Monoclinic Sb4O3S3 from first principles

The starting structure is that of Au2O3 (Fdd2), with Au replaced by Sb and half of the O replaced by S in one ordered arrangement.

We optimised the atoms and lattice with plane-wave PBE+D3(BJ) in our DFT code, keeping the symmetry. We then ran the hybrid HSE06@PBE (GPAW) on the result. For comparison we relaxed it with the machine-learned potential MACE-MPA-0+D3(BJ).

Computing times, on virtual CPUs of a shared Intel Xeon (Granite Rapids) server
Method | k-points | One run
PBE+D3(BJ) (our DFT code) | 7×7×3 | 2.6 min on 1 CPU
HSE06@PBE (GPAW) | 4×4×2 | not given
MACE-MPA-0+D3(BJ) | n/a | under 1 s on 1 CPU
One run is the wall time to compute the 10-atom cell from scratch, at fixed geometry with those k-points, plus any analysis of its bands, orbitals and charges, which differs between methods.

The HSE06@PBE k-mesh misses a band edge, which was reached by a step of 0.42 eV along the PBE+D3(BJ) bands. The formation energy's elemental references include the S8 molecule.

Property | PBE+D3(BJ) | HSE06@PBE | MACE-MPA-0+D3(BJ)
Band gap (eV) | 1.49 | 2.34 | n/a
Formation energy (eV/atom) | −0.737 | n/a | −0.851
Volume per atom (Å³) | 21.60 | n/a | 21.15
Bulk modulus (GPa) | 17 | n/a | n/a

In PBE+D3(BJ) the gap is indirect; the valence edge is mainly S p and O p. r2SCAN+D3(BJ)-ATM in our DFT code has no result, as it relaxes the crystal to another structure.

At 0 K, PBE+D3(BJ) finds no imaginary vibration at the zone centre, though MACE-MPA-0+D3(BJ) finds almost no stiffness against one strain.

The crystal is monoclinic (C2). Its primitive cell in extended XYZ format, in Å:
10
Lattice="5.5238 -2.0543 -0.0562 5.5238 2.0543 -0.0562 -5.5451 0 9.5728" pbc="T T T"
O 2.751 1.167 4.73
O 3.09 -0.72 0.882
O 2.413 -0.72 8.579
S 5.524 1.25 -0.056
S 0.428 -0.487 3.365
S 5.074 -0.487 6.095
Sb -1.811 -0.214 8.592
Sb 7.314 -0.214 0.868
Sb 4.124 -0.065 3.807
Sb 1.378 -0.065 5.654